Crystal record: Ta4C2Se2TeS (Cm)

Ta4C2Se2TeS was built from Ta2CSeTe (P3m1) by replacing 50% of the Te by S in an ordered pattern.

Method
Structure relaxed by r2SCAN+D3(BJ) in our DFT code. Relaxed separately: the hybrid HSE06+D3(BJ) (our DFT code), rVV10 (our DFT code) and BEEF-vdW (VASP).

Computing times, on virtual CPUs of a shared AMD EPYC server
Method | k-points | One run
r2SCAN+D3(BJ) (our DFT code) | 9×9×9 | 4.3 min on 2 CPUs
rVV10 (our DFT code) | 9×9×9 | 2.2 min on 2 CPUs
BEEF-vdW (VASP) | 9×9×9 | not given
r2SCAN+rVV10 (our DFT code) | 9×9×9 | 2.2 min on 2 CPUs
HSE06+D3(BJ) (our DFT code) | 9×9×9 | 2.3 min on 16 CPUs
One run is the wall time to compute the 10-atom cell from scratch, at fixed geometry with those k-points, plus any analysis of its bands, orbitals and charges, which differs between methods.

The formation energy's elemental references include diamond-cubic C and the S8 molecule. HSE06+D3(BJ) (our DFT code): In tests on layered crystals, this functional made a layer's own lattice about 1% too small, and put the layers about 3% too close. HSE06+D3(BJ) tends to make a metal's bands too wide and its moments too large, so a GGA is often nearer to measurement. BEEF-vdW is a GGA with nonlocal correlation for dispersion forces, fitted with surface chemistry in mind. The density of states is a broadened average over interpolated bands, and can be 20% or more from the value at the Fermi level itself.

Structure
The crystal is monoclinic (Cm). Its primitive cell in extended XYZ format, in Å:
10
Lattice="-3.3197 0 0 0 5.7553 0.0077 1.6598 -2.89 -9.2303" pbc="T T T"
C 0 -1.919 -8.145
C -1.66 0.937 -8.115
Se -1.66 4.796 -1.813
Se 0 1.933 -1.813
S -1.66 2.858 -5.372
Te 0 0.001 -4.949
Ta 0 -0.01 -0.064
Ta -1.66 2.891 -0.043
Ta -1.66 -1.009 -6.991
Ta 0 1.933 -6.988

Properties
Formation energy (eV/atom): r2SCAN+D3(BJ) gives −0.895, HSE06+D3(BJ) gives −0.922, rVV10 gives −0.726, BEEF-vdW gives −0.756
Volume per atom (Å³): r2SCAN+D3(BJ) gives 17.63, HSE06+D3(BJ) gives 16.49, rVV10 gives 18.30, BEEF-vdW gives 18.63
Bulk modulus (GPa): rVV10 gives 65
Density of states within 0.4 eV of E_F (states/eV per atom): r2SCAN+D3(BJ) gives 0.20, HSE06+D3(BJ) gives 0.15, rVV10 gives 0.24, BEEF-vdW gives 0.23
Shear modulus (GPa): rVV10 gives 43

It has no band gap in r2SCAN+D3(BJ), and the states at the Fermi level are mainly Ta d. It has none in HSE06+D3(BJ) either.

Stability
At 0 K, r2SCAN+D3(BJ) finds no imaginary vibration at the zone centre.